Trigonal PbCdZn2Se4 from first principles

The starting structure is that of CdSe (P6_3mc), with 1/2 of the Cd replaced by Zn and 1/4 of the Cd replaced by Pb in one ordered arrangement.

Method
HSE06: hybrid DFT (VASP), gave the structure
r2SCAN: meta-GGA DFT (VASP), relaxed for itself
MACE-MPA-0: machine-learned potential, relaxed for itself

Computing times, on virtual CPUs of a shared Intel Xeon server
Method | k-points | One run
HSE06 (VASP) | 4×4×1 | not given
r2SCAN (VASP) | 7×7×2 | not given
TASK (GPAW) | 7×7×2 | 2.9 min on 2 CPUs
SCAN (VASP) | 7×7×2 | not given
revPBE0 (VASP) | 4×4×1 | not given
MACE-MPA-0 | n/a | under 1 s on 1 CPU
One run is the wall time to compute the 8-atom cell from scratch, at fixed geometry with those k-points, plus any analysis of its bands, orbitals and charges, which differs between methods. Semilocal runs correct the energies, forces and stresses of HSE06 (VASP) for a coarse k-mesh, and a single run's time leaves them out.

A machine-learned potential finds that this structure, once disturbed, distorts and gains at least 35 meV per atom. Spin-orbit coupling is left out of the properties listed below, though the crystal holds Pb. The HSE06 k-mesh is coarse, which can put its gap about 0.05 eV off.

Structure
Trigonal, P3m1 (No. 156), with a = 4.177 Å, c = 14.870 Å
Zn 1b (1/3, 2/3, 0.2772), 1a (0, 0, 0.4923)
Se 1b (1/3, 2/3, 0.4465), 1a (0, 0, 0.2272), 1b (1/3, 2/3, 0.9086), 1a (0, 0, 0.6622)
Cd 1b (1/3, 2/3, 0.7266)
Pb 1a (0, 0, 0.0111)

Stability
At 0 K, MACE-MPA-0 finds a vibration that is very soft or unstable.

Properties
Property | Method and value
Band gap (eV) | HSE06 gives 1.69, r2SCAN gives 1.22
Formation energy (eV/atom) | HSE06 gives −0.672, r2SCAN gives −0.670, MACE-MPA-0 gives −0.578
Volume per atom (Å³) | HSE06 gives 28.09, r2SCAN gives 27.74, MACE-MPA-0 gives 28.77
Harmonic-mean electron mass (m_e) | HSE06 gives 0.718, r2SCAN gives 0.747
Harmonic-mean hole mass (m_e) | HSE06 gives 0.67, r2SCAN gives 0.68

In HSE06 the gap is indirect; the conduction edge is mainly Pb p and Se p. revPBE0 typically makes a semiconductor's gap 0.6 eV too wide. The hybrid revPBE0 in the program VASP disagrees on the band gap, giving 2.53 eV.